Relaxed structures: RbTlZn2P2

In RbTlZn2P2, every Rb atom was replaced by Na, K or Cs. Each began in the structure of RbTlZn2P2, and the atoms and the lattice relaxed within its symmetry.

RbTlZn2P2 (P-3m1), relaxed in LDA (GPAW):
{"group": "P-3m1", "cell": {"a": 3.982, "c": 10.04}, "sites": [["P", "2d", "1/3", "2/3", 0.7418], ["Rb", "1a", 0, 0, 0], ["Tl", "1b", 0, 0, 0.5], ["Zn", "2d", "1/3", "2/3", 0.2705]]}

RbTlZn2P2 (P-3m1), relaxed in r2SCAN (GPAW):
{"group": "P-3m1", "cell": {"a": 4.044, "c": 10.502}, "sites": [["P", "2d", "1/3", "2/3", 0.7439], ["Rb", "1a", 0, 0, 0], ["Tl", "1b", 0, 0, 0.5], ["Zn", "2d", "1/3", "2/3", 0.2656]]}

RbTlZn2P2 (P-3m1), relaxed in MS-B86bl (VASP):
{"group": "P-3m1", "cell": {"a": 4.078, "c": 10.601}, "sites": [["P", "2d", "1/3", "2/3", 0.7413], ["Rb", "1a", 0, 0, 0], ["Tl", "1b", 0, 0, 0.5], ["Zn", "2d", "1/3", "2/3", 0.271]]}

RbTlZn2P2 (P-3m1), relaxed in HSE06 (VASP):
{"group": "P-3m1", "cell": {"a": 4.081, "c": 10.538}, "sites": [["P", "2d", "1/3", "2/3", 0.7432], ["Rb", "1a", 0, 0, 0], ["Tl", "1b", 0, 0, 0.5], ["Zn", "2d", "1/3", "2/3", 0.2656]]}

NaTlZn2P2 (P-3m1), relaxed in r2SCAN (GPAW):
{"group": "P-3m1", "cell": {"a": 4.006, "c": 9.45}, "sites": [["Na", "1a", 0, 0, 0], ["P", "2d", "1/3", "2/3", 0.773], ["Tl", "1b", 0, 0, 0.5], ["Zn", "2d", "1/3", "2/3", 0.2323]]}

NaTlZn2P2 (P-3m1), relaxed in MS-B86bl (VASP):
{"group": "P-3m1", "cell": {"a": 4.035, "c": 9.547}, "sites": [["Na", "1a", 0, 0, 0], ["P", "2d", "1/3", "2/3", 0.7706], ["Tl", "1b", 0, 0, 0.5], ["Zn", "2d", "1/3", "2/3", 0.2363]]}

NaTlZn2P2 (P-3m1), relaxed in HSE06 (VASP):
{"group": "P-3m1", "cell": {"a": 4.039, "c": 9.479}, "sites": [["Na", "1a", 0, 0, 0], ["P", "2d", "1/3", "2/3", 0.7717], ["Tl", "1b", 0, 0, 0.5], ["Zn", "2d", "1/3", "2/3", 0.2317]]}

KTlZn2P2 (P-3m1), relaxed in HSE06 (VASP):
{"group": "P-3m1", "cell": {"a": 4.07, "c": 10.239}, "sites": [["K", "1a", 0, 0, 0], ["P", "2d", "1/3", "2/3", 0.7513], ["Tl", "1b", 0, 0, 0.5], ["Zn", "2d", "1/3", "2/3", 0.2569]]}

CsTlZn2P2 (P-3m1), relaxed in LDA (GPAW):
{"group": "P-3m1", "cell": {"a": 3.988, "c": 10.407}, "sites": [["Cs", "1a", 0, 0, 0], ["P", "2d", "1/3", "2/3", 0.7329], ["Tl", "1b", 0, 0, 0.5], ["Zn", "2d", "1/3", "2/3", 0.2797]]}

CsTlZn2P2 (P-3m1), relaxed in r2SCAN (GPAW):
{"group": "P-3m1", "cell": {"a": 4.053, "c": 10.9}, "sites": [["Cs", "1a", 0, 0, 0], ["P", "2d", "1/3", "2/3", 0.7347], ["Tl", "1b", 0, 0, 0.5], ["Zn", "2d", "1/3", "2/3", 0.275]]}

CsTlZn2P2 (P-3m1), relaxed in MS-B86bl (VASP):
{"group": "P-3m1", "cell": {"a": 4.092, "c": 10.911}, "sites": [["Cs", "1a", 0, 0, 0], ["P", "2d", "1/3", "2/3", 0.7334], ["Tl", "1b", 0, 0, 0.5], ["Zn", "2d", "1/3", "2/3", 0.2779]]}

CsTlZn2P2 (P-3m1), relaxed in HSE06 (VASP):
{"group": "P-3m1", "cell": {"a": 4.093, "c": 10.911}, "sites": [["Cs", "1a", 0, 0, 0], ["P", "2d", "1/3", "2/3", 0.7348], ["Tl", "1b", 0, 0, 0.5], ["Zn", "2d", "1/3", "2/3", 0.2741]]}

KTlZn2P2 (P-3m1), held on the lattice of RbTlZn2P2, relaxed in PBEsol (VASP):
{"group": "P-3m1", "cell": {"a": 4.033, "c": 10.243}, "sites": [["K", "1a", 0, 0, 0], ["P", "2d", "1/3", "2/3", 0.7488], ["Tl", "1b", 0, 0, 0.5], ["Zn", "2d", "1/3", "2/3", 0.2608]]}

KTlZn2P2 (P-3m1), held on the lattice of RbTlZn2P2, relaxed in r2SCAN (GPAW):
{"group": "P-3m1", "cell": {"a": 4.044, "c": 10.502}, "sites": [["K", "1a", 0, 0, 0], ["P", "2d", "1/3", "2/3", 0.7524], ["Tl", "1b", 0, 0, 0.5], ["Zn", "2d", "1/3", "2/3", 0.2559]]}

KTlZn2P2 (P-3m1), held on the lattice of RbTlZn2P2, relaxed in MS-B86bl (VASP):
{"group": "P-3m1", "cell": {"a": 4.079, "c": 10.602}, "sites": [["K", "1a", 0, 0, 0], ["P", "2d", "1/3", "2/3", 0.7496], ["Tl", "1b", 0, 0, 0.5], ["Zn", "2d", "1/3", "2/3", 0.26]]}

KTlZn2P2 (P-3m1), held on the lattice of RbTlZn2P2, relaxed in HSE06 (VASP):
{"group": "P-3m1", "cell": {"a": 4.081, "c": 10.535}, "sites": [["K", "1a", 0, 0, 0], ["P", "2d", "1/3", "2/3", 0.7508], ["Tl", "1b", 0, 0, 0.5], ["Zn", "2d", "1/3", "2/3", 0.2566]]}
